Relaxed structures: Sc8CS4

One point defect at a time was put into Sc8CS4: S vacancy (site 2 of 2); C interstitial; Ar interstitial. The perfect cell has 26 atoms. Its lattice was held, and the atoms relaxed.

Sc8CS4 (R-3m), relaxed in PBEsol:
{"group": "R-3m", "cell": {"a": 6.985, "c": 16.951}, "sites": [["C", "3a", 0, 0, 0], ["S", "3b", 0, 0, 0.5], ["S", "9d", 0, 0.5, 0.5], ["Sc", "6c", 0, 0, 0.2523], ["Sc", "18h", 0.0185, 0.5092, 0.7417]]}

A neutral S vacancy (site 2 of 2) in Sc8CS4 (R-3m), 26-atom cell, relaxed in r2SCAN:
{"group": "C2/m", "cell": {"a": 12.221, "b": 7.056, "c": 12.177, "beta": 109.55}, "sites": [["C", "4i", 0.2475, 0.5, 0.7479], ["S", "2a", 0, 0, 0], ["S", "2b", 0, 0.5, 0], ["S", "2c", 0, 0, 0.5], ["S", "4e", 0.25, 0.25, 0], ["S", "4f", 0.25, 0.25, 0.5], ["Sc", "4i", 0.1234, 0, 0.871], ["Sc", "4i", 0.1242, 0.5, 0.3714], ["Sc", "4i", 0.1274, 0.5, 0.8589], ["Sc", "4i", 0.132, 0, 0.3629], ["Sc", "8j", 0.1295, 0.2717, 0.6351], ["Sc", "8j", 0.136, 0.2351, 0.14]]}

A neutral S vacancy (site 2 of 2) in Sc8CS4 (R-3m), 26-atom cell, relaxed in PBEsol:
{"group": "C2/m", "cell": {"a": 12.099, "b": 6.985, "c": 11.999, "beta": 109.64}, "sites": [["C", "4i", 0.2468, 0, 0.2478], ["S", "2b", 0, 0.5, 0], ["S", "2c", 0, 0, 0.5], ["S", "2d", 0, 0.5, 0.5], ["S", "4e", 0.25, 0.25, 0], ["S", "4f", 0.25, 0.25, 0.5], ["Sc", "4i", 0.1234, 0.5, 0.3708], ["Sc", "4i", 0.1235, 0, 0.8718], ["Sc", "4i", 0.1286, 0, 0.3614], ["Sc", "4i", 0.1318, 0.5, 0.8646], ["Sc", "8j", 0.1295, 0.2296, 0.1339], ["Sc", "8j", 0.1351, 0.2642, 0.6387]]}

A neutral C interstitial in Sc8CS4 (R-3m), 26-atom cell, relaxed in r2SCAN:
{"group": "C2/m", "cell": {"a": 12.221, "b": 7.056, "c": 12.177, "beta": 109.55}, "sites": [["C", "2a", 0, 0, 0], ["C", "2c", 0, 0, 0.5], ["C", "2d", 0, 0.5, 0.5], ["S", "4i", 0.2453, 0.5, 0.2449], ["S", "4i", 0.2495, 0, 0.2579], ["S", "8j", 0.0027, 0.2518, 0.7517], ["Sc", "4i", 0.1139, 0, 0.3843], ["Sc", "4i", 0.1166, 0.5, 0.3861], ["Sc", "4i", 0.1211, 0, 0.8904], ["Sc", "4i", 0.1318, 0.5, 0.8789], ["Sc", "8j", 0.1121, 0.248, 0.6067], ["Sc", "8j", 0.1153, 0.2324, 0.1109]]}

A neutral C interstitial in Sc8CS4 (R-3m), 26-atom cell, relaxed in PBEsol:
{"group": "C2/m", "cell": {"a": 12.099, "b": 6.985, "c": 11.999, "beta": 109.64}, "sites": [["C", "2a", 0, 0, 0], ["C", "2c", 0, 0, 0.5], ["C", "2d", 0, 0.5, 0.5], ["S", "4i", 0.2458, 0.5, 0.2455], ["S", "4i", 0.2497, 0, 0.2577], ["S", "8j", 0.0024, 0.2521, 0.7518], ["Sc", "4i", 0.1144, 0, 0.3838], ["Sc", "4i", 0.1174, 0.5, 0.3859], ["Sc", "4i", 0.1209, 0, 0.8889], ["Sc", "4i", 0.1318, 0.5, 0.8795], ["Sc", "8j", 0.1124, 0.2481, 0.608], ["Sc", "8j", 0.1161, 0.2331, 0.1124]]}

A neutral Ar interstitial in Sc8CS4 (R-3m), 26-atom cell, relaxed in r2SCAN:
{"group": "C2/m", "cell": {"a": 12.221, "b": 7.056, "c": 12.177, "beta": 109.55}, "sites": [["Ar", "2c", 0, 0, 0.5], ["C", "2a", 0, 0, 0], ["C", "2d", 0, 0.5, 0.5], ["S", "4i", 0.2461, 0, 0.746], ["S", "4i", 0.2469, 0, 0.2325], ["S", "8j", 0.0021, 0.2496, 0.2512], ["Sc", "4i", 0.1191, 0, 0.8884], ["Sc", "4i", 0.1201, 0.5, 0.88], ["Sc", "4i", 0.1237, 0.5, 0.3907], ["Sc", "4i", 0.1363, 0, 0.3671], ["Sc", "8j", 0.1139, 0.2408, 0.1088], ["Sc", "8j", 0.124, 0.2855, 0.6221]]}

A neutral Ar interstitial in Sc8CS4 (R-3m), 26-atom cell, relaxed in PBEsol:
{"group": "C2/m", "cell": {"a": 12.099, "b": 6.985, "c": 11.999, "beta": 109.64}, "sites": [["Ar", "2c", 0, 0, 0.5], ["C", "2a", 0, 0, 0], ["C", "2d", 0, 0.5, 0.5], ["S", "4i", 0.2465, 0, 0.7469], ["S", "4i", 0.2467, 0, 0.2328], ["S", "8j", 0.0017, 0.2496, 0.2503], ["Sc", "4i", 0.1194, 0, 0.8876], ["Sc", "4i", 0.1206, 0.5, 0.8806], ["Sc", "4i", 0.1228, 0.5, 0.3884], ["Sc", "4i", 0.1352, 0, 0.3672], ["Sc", "8j", 0.1145, 0.2414, 0.1099], ["Sc", "8j", 0.1238, 0.2838, 0.6234]]}
